Crystal record: NaBGeO4 (I-4)

NaBGeO4 was derived from LiBGeO4 (I-4) by replacing Li by Na.

Method
PBEsol: plane-wave DFT (Quantum ESPRESSO), gave the structure
HSE06@PBE: hybrid DFT (GPAW), at the PBEsol geometry
PET-OMat-S: machine-learned potential, relaxed for itself

Computing times, on virtual CPUs of a shared Intel Xeon server
Method | k-points | One run
PBEsol (Quantum ESPRESSO) | 8×8×8 | 2.2 min on 1 CPU
r2SCAN+rVV10 (VASP) | 8×8×8 | not given
HSE06@PBE (GPAW) | 4×4×4 | not given
PET-OMat-S | n/a | under 1 s on 1 CPU
One run is the wall time to compute the 7-atom cell from scratch, at fixed geometry with those k-points, plus any analysis of its bands, orbitals and charges, which differs between methods.

For the thermal conductivity, force constants were fitted to randomly displaced supercells, with k-meshes of their own, for the phonons' Boltzmann equation with three-phonon, four-phonon and isotope scattering. The crystal is perfect, ordered and at its 0 K volume, and conduction by electrons is left out. With PBEsol, half of 51 measured crystals came within a fifth and nine in ten within a factor of 1.7, not counting the softest and most anharmonic, for which no value is given. Heat that tunnels between modes is added, by Wigner's formula. A learned potential lacks long-range dipole forces, and is typically 10 to 25% from DFT.

Structure
data_NaBGeO4
_symmetry_space_group_name_H-M 'I-4'
_symmetry_Int_Tables_number 82
_cell_length_a 4.83
_cell_length_b 4.83
_cell_length_c 6.908
_cell_angle_alpha 90
_cell_angle_beta 90
_cell_angle_gamma 90
loop_
_atom_site_label
_atom_site_fract_x
_atom_site_fract_y
_atom_site_fract_z
Na1 0 0 0.5
B1 0.5 0 0.25
O1 0.2779 0.1338 0.1358
Ge1 0 0 0

Stability
At 0 K, PBEsol finds no imaginary vibration at the zone centre.

Properties
Band gap (eV): PBEsol gives 4.49, HSE06@PBE gives 6.42
Formation energy (eV/atom): PBEsol gives −2.096
Volume per atom (Å³): PBEsol gives 11.51, PET-OMat-S gives 11.82
Mean lattice thermal conductivity at 300 K (W/(m K)): PBEsol gives 7.6, PET-OMat-S gives 8.6

In PBEsol the gap is indirect; the valence edge is mainly O p.